Relaxed structures: GeSb4Te7

A uniaxial stress strained GeSb4Te7 along [1-100]. Positive strain is tensile. The atoms and the rest of the lattice relaxed, so that the only stress is the imposed one.

GeSb4Te7 (P-3m1), relaxed in LDA (VASP):
{"group": "P-3m1", "cell": {"a": 4.242, "c": 23.018}, "sites": [["Ge", "1a", 0, 0, 0], ["Sb", "2d", "1/3", "2/3", 0.1569], ["Sb", "2d", "1/3", "2/3", 0.4153], ["Te", "1b", 0, 0, 0.5], ["Te", "2c", 0, 0, 0.2312], ["Te", "2d", "1/3", "2/3", 0.6593], ["Te", "2d", "1/3", "2/3", 0.9285]]}

GeSb4Te7 (P-3m1), +0.8% uniaxial strain along [1-100], relaxed in r2SCAN+rVV10 (our DFT code):
{"group": "C2/m", "cell": {"a": 7.454, "b": 4.263, "c": 23.987, "beta": 90.26}, "sites": [["Ge", "2a", 0, 0, 0], ["Sb", "4i", 0.1665, 0.5, 0.1529], ["Sb", "4i", 0.1669, 0.5, 0.4176], ["Te", "2c", 0, 0, 0.5], ["Te", "4i", 0.0002, 0, 0.2235], ["Te", "4i", 0.1665, 0.5, 0.9303], ["Te", "4i", 0.1667, 0.5, 0.6533]]}

GeSb4Te7 (P-3m1), +0.8% uniaxial strain along [1-100], relaxed in rVV10 (our DFT code):
{"group": "C2/m", "cell": {"a": 7.643, "b": 4.371, "c": 23.858, "beta": 90.25}, "sites": [["Ge", "2a", 0, 0, 0], ["Sb", "4i", 0.1668, 0.5, 0.4156], ["Sb", "4i", 0.1668, 0.5, 0.1571], ["Te", "2c", 0, 0, 0.5], ["Te", "4i", 0.0003, 0, 0.2289], ["Te", "4i", 0.1665, 0.5, 0.9282], ["Te", "4i", 0.1667, 0.5, 0.6565]]}

GeSb4Te7 (P-3m1), +0.8% uniaxial strain along [1-100], relaxed in LDA (VASP):
{"group": "C2/m", "cell": {"a": 7.404, "b": 4.234, "c": 22.949, "beta": 90.27}, "sites": [["Ge", "2a", 0, 0, 0], ["Sb", "4i", 0.1667, 0.5, 0.4153], ["Sb", "4i", 0.1668, 0.5, 0.1569], ["Te", "2c", 0, 0, 0.5], ["Te", "4i", 0.0002, 0, 0.2313], ["Te", "4i", 0.1666, 0.5, 0.9285], ["Te", "4i", 0.1667, 0.5, 0.6593]]}

GeSb4Te7 (P-3m1), +1.6% uniaxial strain along [1-100], relaxed in r2SCAN+rVV10 (our DFT code):
{"group": "C2/m", "cell": {"a": 7.513, "b": 4.256, "c": 23.902, "beta": 90.52}, "sites": [["Ge", "2a", 0, 0, 0], ["Sb", "4i", 0.1664, 0.5, 0.153], ["Sb", "4i", 0.1671, 0.5, 0.4176], ["Te", "2c", 0, 0, 0.5], ["Te", "4i", 0.0004, 0, 0.2236], ["Te", "4i", 0.1664, 0.5, 0.9303], ["Te", "4i", 0.1667, 0.5, 0.6533]]}

GeSb4Te7 (P-3m1), +1.6% uniaxial strain along [1-100], relaxed in rVV10 (our DFT code):
{"group": "C2/m", "cell": {"a": 7.703, "b": 4.365, "c": 23.777, "beta": 90.5}, "sites": [["Ge", "2a", 0, 0, 0], ["Sb", "4i", 0.1669, 0.5, 0.4156], ["Sb", "4i", 0.1669, 0.5, 0.1573], ["Te", "2c", 0, 0, 0.5], ["Te", "4i", 0.0006, 0, 0.229], ["Te", "4i", 0.1663, 0.5, 0.9281], ["Te", "4i", 0.1668, 0.5, 0.6566]]}

GeSb4Te7 (P-3m1), +1.6% uniaxial strain along [1-100], relaxed in LDA (VASP):
{"group": "C2/m", "cell": {"a": 7.462, "b": 4.227, "c": 22.876, "beta": 90.53}, "sites": [["Ge", "2a", 0, 0, 0], ["Sb", "4i", 0.1668, 0.5, 0.4152], ["Sb", "4i", 0.1669, 0.5, 0.157], ["Te", "2c", 0, 0, 0.5], ["Te", "4i", 0.0004, 0, 0.2313], ["Te", "4i", 0.1664, 0.5, 0.9284], ["Te", "4i", 0.1668, 0.5, 0.6594]]}

GeSb4Te7 (P-3m1), +2.4% uniaxial strain along [1-100], relaxed in r2SCAN+rVV10 (our DFT code):
{"group": "C2/m", "cell": {"a": 7.572, "b": 4.25, "c": 23.816, "beta": 90.77}, "sites": [["Ge", "2a", 0, 0, 0], ["Sb", "4i", 0.1662, 0.5, 0.1532], ["Sb", "4i", 0.1674, 0.5, 0.4175], ["Te", "2c", 0, 0, 0.5], ["Te", "4i", 0.0005, 0, 0.2238], ["Te", "4i", 0.1662, 0.5, 0.9302], ["Te", "4i", 0.1667, 0.5, 0.6534]]}

GeSb4Te7 (P-3m1), +2.4% uniaxial strain along [1-100], relaxed in rVV10 (our DFT code):
{"group": "C2/m", "cell": {"a": 7.764, "b": 4.359, "c": 23.696, "beta": 90.74}, "sites": [["Ge", "2a", 0, 0, 0], ["Sb", "4i", 0.167, 0.5, 0.1574], ["Sb", "4i", 0.167, 0.5, 0.4155], ["Te", "2c", 0, 0, 0.5], ["Te", "4i", 0.0008, 0, 0.2292], ["Te", "4i", 0.1661, 0.5, 0.928], ["Te", "4i", 0.1668, 0.5, 0.6566]]}

GeSb4Te7 (P-3m1), +2.4% uniaxial strain along [1-100], relaxed in LDA (VASP):
{"group": "C2/m", "cell": {"a": 7.521, "b": 4.22, "c": 22.801, "beta": 90.78}, "sites": [["Ge", "2a", 0, 0, 0], ["Sb", "4i", 0.1669, 0.5, 0.4152], ["Sb", "4i", 0.167, 0.5, 0.1571], ["Te", "2c", 0, 0, 0.5], ["Te", "4i", 0.0007, 0, 0.2314], ["Te", "4i", 0.1663, 0.5, 0.9284], ["Te", "4i", 0.1668, 0.5, 0.6594]]}

GeSb4Te7 (P-3m1), +2.4% uniaxial strain along [1-100], other dimensions held, relaxed in r2SCAN+rVV10 (our DFT code):
{"group": "C2/m", "cell": {"a": 7.573, "b": 4.27, "c": 24.069, "beta": 90.0}, "sites": [["Ge", "2a", 0, 0, 0], ["Sb", "4i", 0.1618, 0.5, 0.8479], ["Sb", "4i", 0.1697, 0.5, 0.5818], ["Te", "2c", 0, 0, 0.5], ["Te", "4i", 0.0057, 0, 0.2219], ["Te", "4i", 0.1623, 0.5, 0.348], ["Te", "4i", 0.168, 0.5, 0.0693]]}

GeSb4Te7 (P-3m1), +2.4% uniaxial strain along [1-100], other dimensions held, relaxed in rVV10 (our DFT code):
{"group": "C2/m", "cell": {"a": 7.765, "b": 4.378, "c": 23.941, "beta": 90.0}, "sites": [["Ge", "2a", 0, 0, 0], ["Sb", "4i", 0.1638, 0.5, 0.8433], ["Sb", "4i", 0.1686, 0.5, 0.5841], ["Te", "2c", 0, 0, 0.5], ["Te", "4i", 0.0039, 0, 0.2278], ["Te", "4i", 0.1633, 0.5, 0.3445], ["Te", "4i", 0.1672, 0.5, 0.0717]]}

GeSb4Te7 (P-3m1), +2.4% uniaxial strain along [1-100], other dimensions held, relaxed in LDA (VASP):
{"group": "C2/m", "cell": {"a": 7.522, "b": 4.241, "c": 23.022, "beta": 90.0}, "sites": [["Ge", "2a", 0, 0, 0], ["Sb", "4i", 0.164, 0.5, 0.8435], ["Sb", "4i", 0.1684, 0.5, 0.5844], ["Te", "2c", 0, 0, 0.5], ["Te", "4i", 0.0039, 0, 0.2301], ["Te", "4i", 0.1635, 0.5, 0.3417], ["Te", "4i", 0.1674, 0.5, 0.0714]]}
